Relaxed structures: Mg3La4Zn

One point defect at a time was put into Mg3La4Zn: Mg vacancy (8-fold site); La vacancy (8-fold site); La vacancy (14-fold site). The perfect cell has 32 atoms. Its lattice was held, and the atoms relaxed.

A neutral Mg vacancy (8-fold site) in Mg3La4Zn (P4/mmm), 32-atom cell, relaxed in r2SCAN:
{"group": "I4/mmm", "cell": {"a": 7.8, "c": 31.786}, "sites": [["La", "16m", 0.2407, 0.2407, 0.4375], ["La", "16m", 0.2424, 0.2424, 0.1958], ["Mg", "2a", 0, 0, 0], ["Mg", "4c", 0, 0.5, 0], ["Mg", "4e", 0, 0, 0.1226], ["Mg", "4e", 0, 0, 0.3665], ["Mg", "8g", 0, 0.5, 0.127], ["Zn", "4d", 0, 0.5, 0.25], ["Zn", "4e", 0, 0, 0.2567]]}

A neutral Mg vacancy (8-fold site) in Mg3La4Zn (P4/mmm), 32-atom cell, relaxed in PBEsol:
{"group": "I4/mmm", "cell": {"a": 7.652, "c": 31.294}, "sites": [["La", "16m", 0.2399, 0.2399, 0.4374], ["La", "16m", 0.2425, 0.2425, 0.1954], ["Mg", "2a", 0, 0, 0], ["Mg", "4c", 0, 0.5, 0], ["Mg", "4e", 0, 0, 0.1225], ["Mg", "4e", 0, 0, 0.3665], ["Mg", "8g", 0, 0.5, 0.1271], ["Zn", "4d", 0, 0.5, 0.25], ["Zn", "4e", 0, 0, 0.2564]]}

A neutral La vacancy (8-fold site) in Mg3La4Zn (P4/mmm), 32-atom cell, relaxed in r2SCAN:
{"group": "I4mm", "cell": {"a": 7.8, "c": 31.786}, "sites": [["La", "2a", 0, 0, 0.2004], ["La", "2a", 0, 0, 0.3002], ["La", "2a", 0, 0, 0.4445], ["La", "2a", 0, 0, 0.5641], ["La", "2a", 0, 0, 0.6891], ["La", "2a", 0, 0, 0.8072], ["La", "2a", 0, 0, 0.9302], ["La", "4b", 0, 0.5, 0.0642], ["La", "4b", 0, 0.5, 0.1939], ["La", "4b", 0, 0.5, 0.3035], ["La", "4b", 0, 0.5, 0.4382], ["Mg", "8c", 0.2217, 0.2217, 0.0045], ["Mg", "8c", 0.2222, 0.2222, 0.1242], ["Mg", "8c", 0.2324, 0.2324, 0.372], ["Zn", "8c", 0.2381, 0.2381, 0.7495]]}

A neutral La vacancy (8-fold site) in Mg3La4Zn (P4/mmm), 32-atom cell, relaxed in PBEsol:
{"group": "I4mm", "cell": {"a": 7.652, "c": 31.294}, "sites": [["La", "2a", 0, 0, 0.2], ["La", "2a", 0, 0, 0.3006], ["La", "2a", 0, 0, 0.4444], ["La", "2a", 0, 0, 0.5641], ["La", "2a", 0, 0, 0.6885], ["La", "2a", 0, 0, 0.8076], ["La", "2a", 0, 0, 0.9306], ["La", "4b", 0, 0.5, 0.0643], ["La", "4b", 0, 0.5, 0.1935], ["La", "4b", 0, 0.5, 0.3037], ["La", "4b", 0, 0.5, 0.4382], ["Mg", "8c", 0.2234, 0.2234, 0.1241], ["Mg", "8c", 0.2234, 0.2234, 0.0046], ["Mg", "8c", 0.2345, 0.2345, 0.372], ["Zn", "8c", 0.2379, 0.2379, 0.7495]]}

A neutral La vacancy (14-fold site) in Mg3La4Zn (P4/mmm), 32-atom cell, relaxed in r2SCAN:
{"group": "I4mm", "cell": {"a": 7.8, "c": 31.786}, "sites": [["La", "2a", 0, 0, 0.0588], ["La", "2a", 0, 0, 0.2756], ["La", "2a", 0, 0, 0.4392], ["La", "2a", 0, 0, 0.5708], ["La", "2a", 0, 0, 0.6855], ["La", "2a", 0, 0, 0.8165], ["La", "2a", 0, 0, 0.9293], ["La", "4b", 0, 0.5, 0.0683], ["La", "4b", 0, 0.5, 0.2004], ["La", "4b", 0, 0.5, 0.3029], ["La", "4b", 0, 0.5, 0.4344], ["Mg", "8c", 0.2172, 0.2172, 0.1347], ["Mg", "8c", 0.2203, 0.2203, 0.367], ["Mg", "8c", 0.2471, 0.2471, 0.5008], ["Zn", "8c", 0.2114, 0.2114, 0.7515]]}

A neutral La vacancy (14-fold site) in Mg3La4Zn (P4/mmm), 32-atom cell, relaxed in PBEsol:
{"group": "I4mm", "cell": {"a": 7.652, "c": 31.294}, "sites": [["La", "2a", 0, 0, 0.0593], ["La", "2a", 0, 0, 0.2757], ["La", "2a", 0, 0, 0.4389], ["La", "2a", 0, 0, 0.5713], ["La", "2a", 0, 0, 0.6846], ["La", "2a", 0, 0, 0.8168], ["La", "2a", 0, 0, 0.9299], ["La", "4b", 0, 0.5, 0.0684], ["La", "4b", 0, 0.5, 0.2002], ["La", "4b", 0, 0.5, 0.3026], ["La", "4b", 0, 0.5, 0.4342], ["Mg", "8c", 0.2179, 0.2179, 0.1352], ["Mg", "8c", 0.222, 0.222, 0.3669], ["Mg", "8c", 0.2469, 0.2469, 0.5007], ["Zn", "8c", 0.2104, 0.2104, 0.7512]]}
